Ir4P3N5 (P1)

This crystal was derived from IrN2 (P21/c) by replacing 37.5% of the N by P in an ordered pattern.

Method
Structure relaxed by HSE06 in the program VASP. Relaxed separately: r2SCAN (VASP).

Computing times, on virtual CPUs of a shared Intel Xeon server
Method | k-points | One run
HSE06 (VASP) | 3×3×3 | 8.6 min on 16 CPUs
r2SCAN (VASP) | 6×5×5 | 5 min on 2 CPUs
TPSS (VASP) | 6×5×5 | 5.2 min on 2 CPUs
CAM-B3LYP (VASP) | 3×3×3 | 7 min on 16 CPUs
One run is the wall time to compute the 12-atom cell from scratch, at fixed geometry with those k-points, plus any analysis of its bands, orbitals and charges, which differs between methods. Semilocal runs correct the energies, forces and stresses of HSE06 (VASP) for a coarse k-mesh, and a single run's time leaves them out.

Spin-orbit coupling is left out of the properties listed below, though the crystal holds Ir. The formation energy's elemental references include orthorhombic P. The HSE06 k-mesh is coarse, which can put its gap about 0.05 eV off.

Properties
Property | Method and value
Band gap (eV) | HSE06 gives 0.97, r2SCAN gives 0.38
Formation energy (eV/atom) | HSE06 gives −0.064, r2SCAN gives −0.088
Volume per atom (Å³) | HSE06 gives 11.18, r2SCAN gives 11.40

In HSE06 the gap is indirect; the conduction edge is mainly Ir d. CAM-B3LYP typically makes a semiconductor's gap 2.5 eV too wide. The hybrid CAM-B3LYP in the program VASP disagrees on the band gap, giving 3.76 eV. Local-orbital LDA in the program SIESTA disagrees on the formation energy, giving −0.424 eV/atom.

Stability
At 0 K, the machine-learned potential SevenNet-l3i5 finds no imaginary vibration at the zone centre.

Structure
data_Ir4P3N5
_symmetry_space_group_name_H-M 'P1'
_symmetry_Int_Tables_number 1
_cell_length_a 5.132
_cell_length_b 5.246
_cell_length_c 5.259
_cell_angle_alpha 89.03
_cell_angle_beta 71.38
_cell_angle_gamma 89.13
loop_
_atom_site_label
_atom_site_fract_x
_atom_site_fract_y
_atom_site_fract_z
P1 0.8127 0.3995 0.2948
P2 0.1916 0.599 0.7039
N1 0.1878 0.9104 0.2023
P3 0.8114 0.1004 0.797
N2 0.6637 0.9046 0.6419
N3 0.3219 0.0826 0.3391
N4 0.3333 0.3999 0.867
N5 0.668 0.5998 0.1363
Ir1 0.7583 0.5082 0.716
Ir2 0.242 0.5056 0.2787
Ir3 0.2405 0.9996 0.7996
Ir4 0.7688 0.9905 0.2235